Cubic CdSnGa4O8 from first principles

This crystal was modelled from CdZnGa4O8 (F-43m; itself made from ZnGa2O4 by substitution) by replacing Zn by Sn.

Structure relaxed by PBEsol in the program VASP. Also run on that structure: the hybrid HSE06@PBE (GPAW) and r2SCAN (GPAW). Relaxed separately: the machine-learned potential MACE-MPA-0.

Computing times, on virtual CPUs of a shared server
Method | k-points | One run
PBEsol (VASP) | 6×6×6 | not given
r2SCAN (GPAW) | 6×6×6 | 6.4 min on 6 CPUs
HSE06@PBE (GPAW) | 4×4×4 | 4.9 min on 6 CPUs
MACE-MPA-0 | n/a | under 1 s on 1 CPU
One run is the wall time to compute the 14-atom cell from scratch, at fixed geometry with those k-points, plus any analysis of its bands, orbitals and charges, which differs between methods.

Property | Method and value
Band gap (eV) | PBEsol gives 0.49, HSE06@PBE gives 1.35, r2SCAN gives 0.82
Formation energy (eV/atom) | PBEsol gives −1.671, MACE-MPA-0 gives −1.707
Volume per atom (Å³) | PBEsol gives 11.93, MACE-MPA-0 gives 12.35
Bulk modulus (GPa) | MACE-MPA-0 gives 126
Harmonic-mean electron mass (m_e) | PBEsol gives 0.652
Harmonic-mean hole mass (m_e) | PBEsol gives 1.13

In PBEsol the gap is indirect; the valence edge is mainly O p and Sn s.

At 0 K, MACE-MPA-0 finds no imaginary vibration at the zone centre.

The crystal is cubic, F-43m (No. 216), with a = 8.742 Å. Its sites are O 16e (0.105, 0.105, 0.605), 16e (0.143, 0.143, 0.143); Sn 4d (1/4, 1/4, 3/4); Ga 16e (0.126, 0.126, 0.374); Cd 4a (0, 0, 0). Cd has 4 O at 2.17 Å; Ga has 6 O at 2.03 Å; Sn has 4 O at 2.19 Å.